Computed properties of Ca2TiZrO6 (P4/mcc)

This crystal was derived from Sr2HfZrO6 (I4/m; itself made from SrZrO3 by substitution) by rearranging the Zr and Hf atoms into a pattern of space group P4/mcc, then replacing Hf by Ti, then replacing Sr by Ca.

Structure relaxed by PBEsol in a DFT program. Also run on that structure: r2SCAN. Relaxed separately: the machine-learned potential SevenNet-l3i5.

Computing times, on virtual CPUs of a shared Intel Xeon (Granite Rapids) server
Method | k-points | One run
PBEsol | 4×4×3 | 27 s on 1 CPU
r2SCAN | 4×4×3 | 82 s on 2 CPUs
SevenNet-l3i5 | n/a | 1.1 s on 1 CPU
One run is the wall time to compute the 20-atom cell from scratch, at fixed geometry with those k-points, plus any analysis of its bands, orbitals and charges, which differs between methods.

A machine-learned potential finds that this structure, once disturbed, distorts and gains at least 43 meV per atom.

data_Ca2TiZrO6
_symmetry_space_group_name_H-M 'P4/mcc'
_symmetry_Int_Tables_number 124
_cell_length_a 5.471
_cell_length_b 5.471
_cell_length_c 8.039
_cell_angle_alpha 90
_cell_angle_beta 90
_cell_angle_gamma 90
loop_
_atom_site_label
_atom_site_fract_x
_atom_site_fract_y
_atom_site_fract_z
O1 0.1708 0.312 0
O2 0.5 0.5 0.25
O3 0 0 0.25
Ca1 0 0.5 0.25
Zr1 0.5 0.5 0
Ti1 0 0 0

Ca has 8 O at 2.44 to 2.74 Å; Zr has 6 O at 2.01 to 2.07 Å; Ti has 6 O at 1.95 to 2.01 Å.

Property | Method and value
Band gap (eV) | PBEsol gives 2.83, r2SCAN gives 3.29
Formation energy (eV/atom) | PBEsol gives −3.251, SevenNet-l3i5 gives −3.128
Volume per atom (Å³) | PBEsol gives 12.03, SevenNet-l3i5 gives 12.59
Highest TO phonon at Γ (cm⁻¹) | PBEsol gives 882, SevenNet-l3i5 gives 871

In PBEsol the gap is direct; the valence edge is mainly O p; the conduction edge is mainly Ti d.

At 0 K, PBEsol finds it unstable, with imaginary vibration at the zone centre (down to 201i cm⁻¹).